Relaxed structures: Hf2ZrTiN2

Films of Hf2ZrTiN2 with (010) faces were cut to different thicknesses. Each has the bulk's composition, and bare surfaces. Indices refer to the conventional cell of the ordered crystal (Amm2). The in-plane lattice was held at the bulk's, and all atoms relaxed.

The (010) surface of Hf2ZrTiN2 (Amm2), 3.7 Å film, relaxed in r2SCAN:
6
Lattice="7.3366 0 0 0 3.2104 0 0 0 16.0957" pbc="T T F"
Hf 0.063 0 6.634
N 3.541 0 8.048
N 0.054 1.605 8.048
Ti 2.212 1.605 8.048
Zr 5.071 1.605 8.048
Hf 0.063 0 9.462

The (010) surface of Hf2ZrTiN2 (Amm2), 3.7 Å film, relaxed in PBEsol:
6
Lattice="7.2777 0 0 0 3.1865 0 0 0 16.0957" pbc="T T F"
Hf 0.059 0 6.637
N 3.512 0 8.048
N 0.056 1.593 8.048
Ti 2.197 1.593 8.048
Zr 5.035 1.593 8.048
Hf 0.059 0 9.459

The (010) surface of Hf2ZrTiN2 (Amm2), 7.5 Å film, relaxed in r2SCAN:
12
Lattice="7.3366 0 0 0 3.2104 0 0 0 19.8435" pbc="T T F"
Hf 0.1 0 6.672
Zr 5.112 1.605 7.916
N 3.539 0 7.975
N 0.062 1.605 8.102
Ti 2.205 1.605 8.078
Hf 7.324 0 9.614
Hf 3.656 0 10.23
N 3.73 1.605 11.741
Ti 5.873 1.605 11.766
N 7.207 0 11.869
Zr 1.444 1.605 11.928
Hf 3.768 0 13.171

The (010) surface of Hf2ZrTiN2 (Amm2), 7.5 Å film, relaxed in PBEsol:
12
Lattice="7.2777 0 0 0 3.1865 0 0 0 19.8435" pbc="T T F"
Hf 0.105 0 6.678
Zr 5.068 1.593 7.939
N 3.512 0 7.98
N 0.06 1.593 8.114
Ti 2.182 1.593 8.101
Hf 7.267 0 9.613
Hf 3.628 0 10.231
N 3.698 1.593 11.73
Ti 5.821 1.593 11.742
N 7.151 0 11.863
Zr 1.429 1.593 11.904
Hf 3.744 0 13.166

The (010) surface of Hf2ZrTiN2 (Amm2), 11.2 Å film, relaxed in r2SCAN:
18
Lattice="7.3366 0 0 0 3.2104 0 0 0 23.5913" pbc="T T F"
Hf 0.113 0 6.642
Zr 5.084 1.605 7.87
N 3.511 0 7.989
N 0.038 1.605 8.061
Ti 2.201 1.605 8.165
Hf 7.259 0 9.588
Hf 3.751 0 10.251
N 7.256 0 11.796
Zr 1.512 1.605 11.796
N 3.794 1.605 11.796
Ti 5.887 1.605 11.796
Hf 3.751 0 13.341
Hf 7.259 0 14.003
Ti 2.201 1.605 15.426
N 0.038 1.605 15.531
N 3.511 0 15.603
Zr 5.084 1.605 15.721
Hf 0.113 0 16.95

The (010) surface of Hf2ZrTiN2 (Amm2), 11.2 Å film, relaxed in PBEsol:
18
Lattice="7.2777 0 0 0 3.1865 0 0 0 23.5913" pbc="T T F"
Hf 0.124 0 6.66
Zr 5.042 1.593 7.895
N 3.481 0 7.997
N 0.036 1.593 8.089
Ti 2.177 1.593 8.202
Hf 7.199 0 9.596
Hf 3.725 0 10.254
N 7.199 0 11.796
Zr 1.499 1.593 11.796
N 3.76 1.593 11.796
Ti 5.836 1.593 11.796
Hf 3.725 0 13.337
Hf 7.199 0 13.995
Ti 2.177 1.593 15.389
N 0.036 1.593 15.502
N 3.481 0 15.594
Zr 5.042 1.593 15.697
Hf 0.124 0 16.932

The (010) surface of Hf2ZrTiN2 (Amm2), 15.0 Å film, relaxed in r2SCAN:
24
Lattice="7.3366 0 0 0 3.2104 0 0 0 27.3392" pbc="T T F"
Hf 0.106 0 6.639
Zr 5.049 1.605 7.822
N 3.474 0 7.979
N 7.335 1.605 8.055
Ti 2.172 1.605 8.196
Hf 7.206 0 9.586
Hf 3.795 0 10.237
Zr 1.524 1.605 11.739
N 7.266 0 11.792
N 3.807 1.605 11.781
Ti 5.91 1.605 11.862
Hf 3.713 0 13.332
Hf 0.044 0 14.008
N 3.598 0 15.548
Ti 2.241 1.605 15.478
N 0.139 1.605 15.558
Zr 5.193 1.605 15.6
Hf 0.126 0 17.102
Hf 3.538 0 17.753
Ti 5.84 1.605 19.143
N 3.667 1.605 19.284
N 7.142 0 19.36
Zr 1.381 1.605 19.517
Hf 3.775 0 20.7

The (010) surface of Hf2ZrTiN2 (Amm2), 15.0 Å film, relaxed in PBEsol:
24
Lattice="7.2777 0 0 0 3.1865 0 0 0 27.3392" pbc="T T F"
Hf 0.116 0 6.669
Zr 5.007 1.593 7.856
N 3.443 0 7.999
N 7.276 1.593 8.095
Ti 2.148 1.593 8.243
Hf 7.142 0 9.606
Hf 3.773 0 10.252
Zr 1.511 1.593 11.748
N 7.211 0 11.802
N 3.772 1.593 11.792
Ti 5.858 1.593 11.878
Hf 3.686 0 13.333
Hf 0.047 0 14.006
N 3.573 0 15.537
N 0.133 1.593 15.547
Ti 2.219 1.593 15.461
Zr 5.15 1.593 15.592
Hf 0.135 0 17.088
Hf 3.503 0 17.733
Ti 5.787 1.593 19.096
N 3.637 1.593 19.245
N 7.082 0 19.34
Zr 1.368 1.593 19.484
Hf 3.755 0 20.67
